CaGeP2 (P3m1)

CaGeP2 was built from EuGeP2 (P3m1; itself made from GaN by substitution) by replacing Eu by Ca.

Method
We optimised the atoms and lattice with plane-wave PBEsol in VASP, keeping the symmetry. We then ran r2SCAN (VASP) on the result. For comparison we relaxed it with the machine-learned potential PET-OMat-S.

Computing times, on virtual CPUs of a shared server
Method | k-points | One run
PBEsol (VASP) | 10×10×5 | 63 s on 1 CPU
r2SCAN (VASP) | 10×10×5 | 4.3 min on 1 CPU
PET-OMat-S | n/a | under 1 s on 1 CPU
One run is the wall time to compute the 4-atom cell from scratch, at fixed geometry with those k-points, plus any analysis of its bands, orbitals and charges, which differs between methods.

A machine-learned potential finds that this structure, once disturbed, distorts and gains at least 67 meV per atom. The density of states is a broadened average over interpolated bands, and can be 20% or more from the value at the Fermi level itself. The orbitals' densities at the program's own Fermi level add up to more than the PBEsol density of states. Two such values in three are over 10% too low, and some by half. The formation energy's elemental references include orthorhombic P. The Fermi velocity is from interpolated bands, which at times puts it 10 to 20% too low.

Structure
The crystal is trigonal (P3m1). Its primitive cell in JSON:
{"lattice_angstrom": [[3.9928, 0.0, 0.0], [-1.9964, 3.4579, 0.0], [0.0, 0.0, 7.4323]], "species": ["P", "P", "Ge", "Ca"], "fractional": [[0.0, 0.0, 0.8967], [0.6667, 0.3333, 0.3242], [0.6667, 0.3333, 0.0284], [0.0, 0.0, 0.5007]]}

Properties
Property | PBEsol | PET-OMat-S | r2SCAN
Formation energy (eV/atom) | −0.192 | −0.240 | n/a
Volume per atom (Å³) | 25.65 | 26.69 | n/a
Bulk modulus (GPa) | n/a | 39 | n/a
Density of states at E_F (states/eV per atom) | 0.34 | n/a | 0.19
Mean Fermi velocity (10⁵ m/s) | 2.0 | n/a | 1.9

It has no band gap in PBEsol, and the states at the Fermi level are mainly P p.

Stability
At 0 K, PET-OMat-S finds no imaginary vibration in a supercell of 16 atoms.